Relaxed structures: NbVC

Films of NbVC with (010) faces were cut to different thicknesses. Each has the bulk's composition, and bare surfaces. Indices refer to the conventional cell of the ordered crystal (C2/m). On the hexagonal axes of the simpler crystal in which V and Nb aren't told apart, (010) is of the type {11-20}. The in-plane lattice was held at the bulk's, and all atoms relaxed.

NbVC (C2/m), relaxed in PBEsol:
{"group": "C2/m", "cell": {"a": 10.681, "b": 2.995, "c": 5.194, "beta": 116.85}, "sites": [["C", "2a", 0, 0, 0], ["C", "2d", 0, 0.5, 0.5], ["Nb", "4i", 0.13, 0, 0.7857], ["V", "4i", 0.1181, 0.5, 0.276]]}

The (010) surface of NbVC (C2/m), 4.5 Å film, relaxed in r2SCAN:
18
Lattice="9.6037 0.027 0 -0.1903 5.2218 0 0 0 15.9945" pbc="T T F"
Nb 3.64 0.892 6.518
C -0.095 2.611 6.487
Nb 5.773 4.357 6.518
C 4.707 2.624 6.574
V 8.323 1.091 6.869
V 1.09 4.157 6.869
C 0 0 7.997
C 4.802 0.013 7.997
Nb 1.228 1.727 7.997
V 5.875 1.77 7.997
V 3.539 3.479 7.997
Nb 8.186 3.521 7.997
V 8.323 1.091 9.125
V 1.09 4.157 9.125
C 4.707 2.624 9.42
Nb 3.64 0.892 9.477
C -0.095 2.611 9.507
Nb 5.773 4.357 9.477

The (010) surface of NbVC (C2/m), 4.5 Å film, relaxed in PBEsol:
18
Lattice="9.5366 0.0026 0 -0.2021 5.19 0 0 0 15.9945" pbc="T T F"
Nb 3.592 0.88 6.544
C -0.101 2.595 6.499
Nb 5.743 4.313 6.544
C 4.667 2.596 6.581
V 8.255 1.055 6.877
V 1.079 4.138 6.877
C 0 0 7.997
C 4.768 0.001 7.997
Nb 1.214 1.719 7.997
V 5.825 1.741 7.997
V 3.51 3.451 7.997
Nb 8.12 3.474 7.997
V 8.255 1.055 9.118
V 1.079 4.138 9.118
C 4.667 2.596 9.413
Nb 3.592 0.88 9.45
C -0.101 2.595 9.495
Nb 5.743 4.313 9.45

The (010) surface of NbVC (C2/m), 6.0 Å film, relaxed in r2SCAN:
24
Lattice="9.6037 0.027 0 -0.1903 5.2218 0 0 0 17.4917" pbc="T T F"
Nb 3.603 0.928 6.461
C -0.095 2.611 6.514
Nb 5.81 4.321 6.461
C 4.707 2.624 6.564
V 8.322 1.056 6.877
V 1.091 4.193 6.877
C 4.802 0.013 7.919
C 0 0 7.988
Nb 1.229 1.767 7.97
V 5.833 1.767 8.024
V 3.581 3.482 8.024
Nb 8.184 3.482 7.97
Nb 3.477 0.857 9.522
V 8.478 0.884 9.468
C 4.707 2.624 9.504
V 0.936 4.364 9.468
Nb 5.936 4.391 9.522
C -0.095 2.611 9.573
V 5.988 1.595 10.615
V 3.425 3.653 10.615
C 0 0 10.928
C 4.802 0.013 10.978
Nb 1.104 1.697 11.031
Nb 8.31 3.552 11.031

The (010) surface of NbVC (C2/m), 6.0 Å film, relaxed in PBEsol:
24
Lattice="9.5366 0.0026 0 -0.2021 5.19 0 0 0 17.4917" pbc="T T F"
Nb 3.572 0.905 6.48
C -0.101 2.595 6.527
Nb 5.762 4.288 6.48
C 4.667 2.596 6.568
V 8.266 1.014 6.871
V 1.069 4.179 6.871
C 4.768 0.001 7.938
C 0 0 7.999
V 5.786 1.744 8.026
Nb 1.214 1.759 7.983
V 3.549 3.449 8.026
Nb 8.12 3.433 7.983
Nb 3.453 0.837 9.508
V 8.418 0.855 9.465
C 4.667 2.596 9.493
V 0.917 4.338 9.465
Nb 5.881 4.356 9.508
C -0.101 2.595 9.554
V 5.938 1.585 10.62
V 3.396 3.607 10.62
C 0 0 10.924
C 4.768 0.001 10.965
Nb 1.095 1.691 11.011
Nb 8.239 3.501 11.011

The (010) surface of NbVC (C2/m), 7.5 Å film, relaxed in r2SCAN:
30
Lattice="9.6037 0.027 0 -0.1903 5.2218 0 0 0 18.9889" pbc="T T F"
Nb 3.616 0.922 6.464
C -0.095 2.611 6.506
Nb 5.798 4.327 6.464
C 4.707 2.624 6.599
V 8.269 1.054 6.916
V 1.144 4.195 6.916
C 4.802 0.013 7.921
Nb 1.216 1.738 7.934
Nb 8.198 3.51 7.934
C 0 0 7.959
V 5.874 1.785 8.008
V 3.539 3.464 8.008
Nb 3.539 0.804 9.494
V 8.445 0.935 9.494
C -0.095 2.611 9.494
C 4.707 2.624 9.494
V 0.969 4.314 9.494
Nb 5.875 4.445 9.494
C 0 0 11.03
V 5.874 1.785 10.981
V 3.539 3.464 10.981
C 4.802 0.013 11.068
Nb 1.216 1.738 11.055
Nb 8.198 3.51 11.055
V 8.269 1.054 12.073
V 1.144 4.195 12.073
C 4.707 2.624 12.39
Nb 3.616 0.922 12.525
C -0.095 2.611 12.483
Nb 5.798 4.327 12.525

The (010) surface of NbVC (C2/m), 7.5 Å film, relaxed in PBEsol:
30
Lattice="9.5366 0.0026 0 -0.2021 5.19 0 0 0 18.9889" pbc="T T F"
Nb 3.58 0.904 6.492
C -0.101 2.595 6.5
Nb 5.754 4.289 6.492
C 4.667 2.596 6.609
V 8.234 1.013 6.887
V 1.1 4.179 6.887
C 4.768 0.001 7.939
Nb 1.205 1.744 7.945
Nb 8.13 3.448 7.945
C 0 0 7.989
V 5.827 1.755 8.018
V 3.507 3.437 8.018
Nb 3.511 0.79 9.494
V 8.423 0.873 9.494
C -0.101 2.595 9.494
C 4.667 2.596 9.494
V 0.911 4.319 9.494
Nb 5.823 4.403 9.494
C 0 0 11
Nb 1.205 1.744 11.044
V 5.827 1.755 10.971
V 3.507 3.437 10.971
Nb 8.13 3.448 11.044
C 4.768 0.001 11.05
V 8.234 1.013 12.102
V 1.1 4.179 12.102
C 4.667 2.596 12.38
Nb 3.58 0.904 12.497
C -0.101 2.595 12.489
Nb 5.754 4.289 12.497

The (010) surface of NbVC (C2/m), 9.0 Å film, relaxed in r2SCAN:
36
Lattice="9.6037 0.027 0 -0.1903 5.2218 0 0 0 20.4862" pbc="T T F"
Nb 3.613 0.924 6.434
Nb 5.801 4.325 6.434
C -0.095 2.611 6.501
C 4.707 2.624 6.566
V 8.279 1.036 6.919
V 1.134 4.213 6.919
C 4.802 0.013 7.898
Nb 1.215 1.759 7.926
Nb 8.198 3.49 7.926
C 0 0 8.027
V 5.878 1.776 7.974
V 3.535 3.473 7.974
Nb 3.529 0.827 9.438
Nb 5.884 4.421 9.438
V 8.479 0.885 9.496
C -0.095 2.611 9.508
C 4.707 2.624 9.473
V 0.935 4.364 9.496
C 0 0 11.013
C 4.802 0.013 10.979
Nb 1.177 1.797 11.048
V 5.832 1.766 10.99
V 3.582 3.482 10.99
Nb 8.236 3.452 11.048
V 8.432 0.875 12.512
C 4.707 2.624 12.459
V 0.981 4.374 12.512
Nb 3.492 0.866 12.56
C -0.095 2.611 12.589
Nb 5.922 4.383 12.56
V 6.031 1.615 13.568
V 3.382 3.633 13.568
C 0 0 13.92
C 4.802 0.013 13.985
Nb 1.094 1.7 14.052
Nb 8.319 3.549 14.052

The (010) surface of NbVC (C2/m), 9.0 Å film, relaxed in PBEsol:
36
Lattice="9.5366 0.0026 0 -0.2021 5.19 0 0 0 20.4862" pbc="T T F"
Nb 3.575 0.907 6.467
C -0.101 2.595 6.526
Nb 5.759 4.286 6.467
C 4.667 2.596 6.585
V 8.23 0.998 6.926
V 1.105 4.195 6.926
C 4.768 0.001 7.915
C 0 0 8.047
V 5.827 1.75 7.993
Nb 1.203 1.753 7.954
V 3.507 3.443 7.993
Nb 8.131 3.44 7.954
Nb 3.503 0.807 9.437
Nb 5.831 4.386 9.437
V 8.421 0.852 9.509
C -0.101 2.595 9.511
C 4.667 2.596 9.472
V 0.914 4.341 9.509
C 0 0 11.014
C 4.768 0.001 10.975
V 5.783 1.747 10.977
Nb 1.164 1.79 11.049
V 3.551 3.446 10.977
Nb 8.171 3.403 11.049
C 4.667 2.596 12.439
Nb 3.464 0.843 12.532
V 8.377 0.849 12.493
V 0.958 4.343 12.493
Nb 5.87 4.349 12.532
C -0.101 2.595 12.572
V 5.974 1.601 13.56
V 3.361 3.592 13.56
C 0 0 13.901
C 4.768 0.001 13.96
Nb 1.092 1.689 14.019
Nb 8.242 3.503 14.019
